Trigonal In4Ga2N5As from first principles

In4Ga2N5As was modelled from In4Ga2P5As (P3m1; itself made from InP by substitution) by replacing P by N.

We optimised the atoms and lattice with plane-wave r2SCAN, keeping the symmetry. For comparison we relaxed it with PBEsol and the machine-learned potential PET-OMat-S.

Computing times, on virtual CPUs of a shared AMD EPYC server
Method | k-points | One run
r2SCAN | 11×11×2 | 70 s on 1 CPU
PBEsol | 11×11×2 | 51 s on 1 CPU
HSE06 | 10×10×2 | 89 s on 6 CPUs
PET-OMat-S | n/a | 1 s on 1 CPU
One run is the wall time to compute the 12-atom cell from scratch, at fixed geometry with those k-points, plus any analysis of its bands, orbitals and charges, which differs between methods.

The hardness isn't simulated, but is estimated as 0.151 times the shear modulus, by Teter's empirical rule. In tests on known covalent crystals, that was typically within 20% of the measured hardness, and at times 50% off. It leaves out the hardening of real samples by alloying, dopants and other defects. The density of states is a broadened average over interpolated bands, and can be 20% or more from the value at the Fermi level itself.

Property | r2SCAN | PBEsol | PET-OMat-S
Formation energy (eV/atom) | −0.061 | 0.008 | 0.025
Volume per atom (Å³) | 15.82 | 15.70 | 16.27
Bulk modulus (GPa) | n/a | 118 | 102
Vickers hardness estimate (GPa) | n/a | 5.5 | 5.7
Density of states within 0.4 eV of E_F (states/eV per atom) | 0.11 | 0.15 | n/a
Shear modulus (GPa) | n/a | 36 | 38
Debye temperature from elasticity (K) | n/a | 314 | 323

It has no band gap in r2SCAN. It has none in HSE06 either.

At 0 K, PBEsol finds no imaginary vibration at the zone centre.

The crystal is trigonal (P3m1). Its primitive cell in POSCAR format:
In4Ga2N5As
1.0
3.4908 0 0
-1.7454 3.0231 0
0 0 17.9914
N Ga As In
5 2 1 4
Direct
0 0 0.1054
0.6667 0.3333 0.4767
0 0 0.6397
0.3333 0.6667 0.8036
0.6667 0.3333 0.9417
0.3333 0.6667 0.1326
0.6667 0.3333 0.8338
0.3333 0.6667 0.2729
0 0 0.9819
0.6667 0.3333 0.359
0 0 0.5205
0.3333 0.6667 0.6822